Relaxed structures: AlPS4

The amount of Ge in AlPS4 was varied, by putting it in place of one P atom in cells of 48 and 30 atoms. In each cell the atoms and the lattice relaxed.

Ge substituting for P in AlPS4 (I-4), 12.5% Ge, spin-polarized, relaxed in r2SCAN (VASP):
{"group": "I-4", "cell": {"a": 11.131, "c": 17.647}, "sites": [["Al", "8g", 0.0014, 0.2512, 0.3758], ["Al", "8g", 0.0059, 0.7528, 0.8758], ["Ge", "2d", 0, 0.5, 0.75], ["P", "2c", 0, 0.5, 0.25], ["P", "4e", 0, 0, 0.2507], ["P", "8g", 0.2463, 0.2514, 0.9985], ["S", "8g", 0.1087, 0.1108, 0.8116], ["S", "8g", 0.1097, 0.6109, 0.3117], ["S", "8g", 0.1102, 0.8897, 0.6874], ["S", "8g", 0.1165, 0.3803, 0.6824], ["S", "8g", 0.1341, 0.1415, 0.059], ["S", "8g", 0.1356, 0.3604, 0.9364], ["S", "8g", 0.1371, 0.8572, 0.441], ["S", "8g", 0.1398, 0.6427, 0.0621]]}

Ge substituting for P in AlPS4 (I-4), 12.5% Ge, spin-polarized, relaxed in PBEsol (VASP):
{"group": "I-4", "cell": {"a": 10.974, "c": 17.489}, "sites": [["Al", "8g", 0.0014, 0.251, 0.3758], ["Al", "8g", 0.0062, 0.7523, 0.8754], ["Ge", "2d", 0, 0.5, 0.75], ["P", "2c", 0, 0.5, 0.25], ["P", "4e", 0, 0, 0.2506], ["P", "8g", 0.2463, 0.2514, 0.9984], ["S", "8g", 0.1091, 0.8846, 0.687], ["S", "8g", 0.1097, 0.8862, 0.1878], ["S", "8g", 0.11, 0.3852, 0.1879], ["S", "8g", 0.1161, 0.3749, 0.6826], ["S", "8g", 0.1293, 0.1423, 0.0594], ["S", "8g", 0.1346, 0.6434, 0.0624], ["S", "8g", 0.1346, 0.6369, 0.5644], ["S", "8g", 0.1376, 0.1379, 0.5593]]}

Ge substituting for P in AlPS4 (I-4), 20% Ge, spin-polarized, relaxed in r2SCAN (VASP):
{"group": "I-4", "cell": {"a": 12.407, "c": 8.903}, "sites": [["Al", "2d", 0, 0.5, 0.75], ["Al", "8g", 0.0957, 0.796, 0.2456], ["Ge", "2b", 0, 0, 0.5], ["P", "8g", 0.1014, 0.3023, 0.9972], ["S", "8g", 0.0335, 0.6516, 0.1135], ["S", "8g", 0.0496, 0.1396, 0.3622], ["S", "8g", 0.0591, 0.1677, 0.8774], ["S", "8g", 0.0663, 0.6466, 0.6276], ["S", "8g", 0.2334, 0.2602, 0.1221]]}

Ge substituting for P in AlPS4 (I-4), 20% Ge, spin-polarized, relaxed in PBEsol (VASP):
{"group": "I-4", "cell": {"a": 12.224, "c": 8.823}, "sites": [["Al", "2b", 0, 0, 0.5], ["Al", "8g", 0.0952, 0.2964, 0.9965], ["Ge", "2c", 0, 0.5, 0.25], ["P", "8g", 0.1011, 0.802, 0.7469], ["S", "8g", 0.0352, 0.1475, 0.864], ["S", "8g", 0.0542, 0.6664, 0.6254], ["S", "8g", 0.0545, 0.6416, 0.1127], ["S", "8g", 0.0652, 0.1511, 0.3785], ["S", "8g", 0.2345, 0.7556, 0.8731]]}
